Relaxed structures: HfPdSi

One point defect at a time was put into HfPdSi: Si vacancy (next to 6 Hf and 3 Pd); Pd vacancy (next to 5 Hf, 3 Pd and 4 Si); Hf vacancy (next to 5 Hf, 5 Pd and 5 Si). The perfect cell has 36 atoms. Its lattice was held, and the atoms relaxed.

HfPdSi (P21/m), relaxed in PBEsol:
{"group": "P2_1/m", "cell": {"a": 6.537, "b": 3.879, "c": 11.201, "beta": 90.04}, "sites": [["Hf", "2e", 0.0224, 0.25, 0.2086], ["Hf", "2e", 0.3452, 0.75, 0.5787], ["Hf", "2e", 0.471, 0.75, 0.8792], ["Pd", "2e", 0.0072, 0.25, 0.5908], ["Pd", "2e", 0.1453, 0.25, 0.9595], ["Pd", "2e", 0.3665, 0.75, 0.2949], ["Si", "2e", 0.2417, 0.25, 0.4148], ["Si", "2e", 0.242, 0.75, 0.0845], ["Si", "2e", 0.2681, 0.25, 0.7499]]}

A neutral Si vacancy (next to 6 Hf and 3 Pd) in HfPdSi (P21/m), 36-atom cell, relaxed in r2SCAN:
35
Lattice="-6.5723 3.9003 -0.002 6.5723 3.9003 0.002 0.0083 -3.9003 -11.2656" pbc="T T T"
Pd -0.979 -2.92 -10.801
Pd -0.979 0.97 -10.801
Si -4.995 0.978 -10.323
Si 1.577 0.972 -10.321
Hf -3.112 -0.975 -9.931
Hf 3.465 -0.975 -9.932
Hf 0.138 -0.975 -8.914
Hf 0.143 2.925 -8.904
Si -1.779 0.974 -8.445
Si 4.793 0.976 -8.443
Pd -4.168 0.986 -7.938
Pd 2.404 0.964 -7.936
Pd -0.06 0.982 -6.67
Pd -0.06 4.869 -6.67
Si 1.56 -0.975 -6.562
Si 1.607 2.925 -6.569
Hf -2.276 2.925 -6.493
Hf 4.299 2.925 -6.484
Hf 2.258 0.917 -4.707
Hf -4.314 1.033 -4.709
Si -1.581 0.989 -4.661
Si -1.581 4.861 -4.661
Pd 0.056 -0.975 -4.595
Pd 0.107 2.925 -4.615
Pd -2.316 2.925 -3.321
Pd 4.173 2.925 -3.317
Si 1.78 2.925 -2.813
Hf -0.06 0.854 -2.368
Hf -0.06 4.997 -2.368
Hf -3.484 4.764 -1.414
Hf 3.088 4.986 -1.412
Si -1.525 2.925 -0.99
Si 4.943 2.925 -0.95
Pd 0.958 2.925 -0.485
Pd 0.941 6.826 -0.437

A neutral Si vacancy (next to 6 Hf and 3 Pd) in HfPdSi (P21/m), 36-atom cell, relaxed in PBEsol:
35
Lattice="-6.5367 3.879 -0.0012 6.5367 3.879 0.0012 0.0096 -3.879 -11.2008" pbc="T T T"
Pd -0.971 -2.907 -10.745
Pd -0.971 0.967 -10.745
Si -4.968 0.971 -10.259
Si 1.569 0.968 -10.258
Hf -3.088 -0.97 -9.876
Hf 3.451 -0.97 -9.872
Hf 0.136 -0.97 -8.864
Hf 0.143 2.909 -8.85
Si -1.768 0.969 -8.397
Si 4.768 0.971 -8.396
Pd -4.149 0.978 -7.889
Pd 2.388 0.961 -7.888
Pd -0.055 0.978 -6.627
Pd -0.055 4.841 -6.627
Si 1.551 -0.97 -6.531
Hf -2.264 2.909 -6.459
Si 1.598 2.909 -6.525
Hf 4.276 2.909 -6.452
Hf 2.249 0.905 -4.676
Hf -4.288 1.035 -4.677
Pd 0.053 -0.97 -4.571
Si -1.569 0.982 -4.637
Pd 0.1 2.909 -4.586
Si -1.569 4.837 -4.637
Pd -2.311 2.909 -3.308
Pd 4.152 2.909 -3.303
Si 1.771 2.909 -2.794
Hf -0.058 0.847 -2.355
Hf -0.058 4.971 -2.355
Hf -3.47 4.733 -1.405
Hf 3.067 4.965 -1.404
Si -1.508 2.909 -0.99
Si 4.912 2.909 -0.949
Pd 0.956 2.909 -0.474
Pd 0.935 6.788 -0.429

A neutral Pd vacancy (next to 5 Hf, 3 Pd and 4 Si) in HfPdSi (P21/m), 36-atom cell, relaxed in r2SCAN:
35
Lattice="-6.5723 3.9003 -0.002 6.5723 3.9003 0.002 0.0083 -3.9003 -11.2656" pbc="T T T"
Pd -0.939 -2.933 -10.809
Pd -0.939 0.983 -10.809
Si -4.966 0.975 -10.32
Si 1.606 0.975 -10.318
Hf -3.091 -0.975 -9.898
Hf 3.483 -0.975 -9.913
Hf 0.153 -0.975 -8.909
Hf 0.16 2.925 -8.93
Si -1.755 0.982 -8.444
Si 4.817 0.968 -8.442
Pd -4.156 0.989 -7.939
Pd 2.417 0.961 -7.937
Pd -0.052 0.967 -6.632
Si 1.602 2.925 -6.598
Pd -0.052 4.884 -6.632
Si 1.512 -0.975 -6.549
Hf -2.275 2.925 -6.506
Hf 4.326 2.925 -6.497
Hf -4.321 0.991 -4.744
Si -1.587 0.973 -4.667
Hf 2.252 0.959 -4.742
Si -1.587 4.877 -4.667
Pd 0.066 2.925 -4.597
Pd 4.228 2.925 -3.368
Pd -2.423 2.925 -3.311
Si -4.848 2.925 -2.863
Si 1.802 2.925 -2.813
Hf -0.144 0.986 -2.361
Hf -0.144 4.864 -2.361
Hf -3.464 4.861 -1.366
Hf 3.108 4.89 -1.364
Si 4.982 2.925 -0.978
Si -1.582 2.925 -0.947
Pd 0.955 2.925 -0.464
Pd 0.956 6.826 -0.477

A neutral Pd vacancy (next to 5 Hf, 3 Pd and 4 Si) in HfPdSi (P21/m), 36-atom cell, relaxed in PBEsol:
35
Lattice="-6.5367 3.879 -0.0012 6.5367 3.879 0.0012 0.0096 -3.879 -11.2008" pbc="T T T"
Pd -0.936 -2.917 -10.755
Pd -0.936 0.977 -10.755
Si -4.942 0.97 -10.254
Si 1.594 0.97 -10.253
Hf 3.469 -0.97 -9.859
Hf -3.07 -0.97 -9.841
Hf 0.149 -0.97 -8.854
Hf 0.154 2.909 -8.876
Si -1.748 0.977 -8.396
Si 4.788 0.962 -8.394
Pd -4.141 0.988 -7.885
Pd 2.396 0.952 -7.884
Pd -0.05 0.963 -6.592
Si 1.59 2.909 -6.562
Pd -0.05 4.855 -6.592
Si 1.49 -0.97 -6.497
Hf -2.272 2.909 -6.466
Hf 4.298 2.909 -6.465
Hf -4.289 0.979 -4.715
Hf 2.247 0.961 -4.714
Si -1.568 0.963 -4.641
Pd 0.066 2.909 -4.574
Si -1.568 4.855 -4.641
Pd 4.215 2.909 -3.354
Pd -2.403 2.909 -3.301
Si -4.822 2.909 -2.854
Si 1.798 2.909 -2.795
Hf -0.135 0.981 -2.349
Hf -0.135 4.838 -2.349
Hf -3.45 4.832 -1.359
Hf 3.087 4.865 -1.358
Si 4.958 2.909 -0.978
Si -1.57 2.909 -0.947
Pd 0.953 2.909 -0.453
Pd 0.954 6.788 -0.468

A neutral Hf vacancy (next to 5 Hf, 5 Pd and 5 Si) in HfPdSi (P21/m), 36-atom cell, relaxed in r2SCAN:
35
Lattice="-6.5723 3.9003 -0.002 6.5723 3.9003 0.002 0.0083 -3.9003 -11.2656" pbc="T T T"
Pd -0.94 -2.892 -10.808
Pd -0.94 0.942 -10.808
Si 1.65 0.933 -10.291
Si -4.922 1.017 -10.293
Hf -3.115 -0.975 -9.935
Hf 0.093 2.925 -8.961
Hf 0.099 -0.975 -8.926
Si 4.752 0.931 -8.486
Si -1.82 1.019 -8.488
Pd -4.185 0.944 -7.928
Pd 2.387 1.007 -7.926
Pd -0.057 0.969 -6.654
Pd -0.057 4.881 -6.654
Si 1.575 -0.975 -6.609
Si 1.552 2.925 -6.594
Hf -2.273 2.925 -6.541
Hf 4.302 2.925 -6.534
Hf -4.295 0.976 -4.751
Si -1.566 0.981 -4.687
Hf 2.277 0.974 -4.749
Si -1.566 4.869 -4.687
Pd 0.071 -0.975 -4.606
Pd 0.057 2.925 -4.607
Pd -2.397 2.925 -3.324
Pd 4.184 2.925 -3.345
Si -4.779 2.925 -2.795
Si 1.779 2.925 -2.815
Hf -0.124 0.962 -2.342
Hf -0.124 4.888 -2.342
Hf -3.452 4.893 -1.317
Hf 3.12 4.857 -1.315
Si -1.572 2.925 -0.961
Si 4.995 2.925 -0.898
Pd 0.951 6.826 -0.455
Pd 1.007 2.925 -0.443

A neutral Hf vacancy (next to 5 Hf, 5 Pd and 5 Si) in HfPdSi (P21/m), 36-atom cell, relaxed in PBEsol:
35
Lattice="-6.5367 3.879 -0.0012 6.5367 3.879 0.0012 0.0096 -3.879 -11.2008" pbc="T T T"
Pd -0.929 -2.879 -10.751
Pd -0.929 0.939 -10.751
Si 1.652 0.92 -10.229
Si -4.884 1.02 -10.23
Hf -3.09 -0.97 -9.88
Hf 0.09 -0.97 -8.872
Hf 0.104 2.909 -8.908
Si 4.722 0.916 -8.445
Si -1.814 1.024 -8.447
Pd -4.165 0.944 -7.877
Pd 2.371 0.996 -7.875
Si 1.563 -0.97 -6.568
Pd -0.059 0.965 -6.618
Si 1.542 2.909 -6.556
Pd -0.059 4.854 -6.618
Hf -2.262 2.909 -6.499
Hf 4.277 2.909 -6.502
Hf -4.271 0.969 -4.72
Si -1.558 0.973 -4.658
Hf 2.265 0.97 -4.719
Si -1.558 4.845 -4.658
Pd 0.067 -0.97 -4.584
Pd 0.054 2.909 -4.582
Pd -2.381 2.909 -3.31
Pd 4.167 2.909 -3.321
Si -4.755 2.909 -2.78
Si 1.77 2.909 -2.796
Hf -0.121 0.955 -2.329
Hf -0.121 4.863 -2.329
Hf 3.101 4.838 -1.316
Hf -3.436 4.859 -1.317
Si -1.557 2.909 -0.96
Si 4.962 2.909 -0.882
Pd 0.998 2.909 -0.436
Pd 0.949 6.788 -0.443
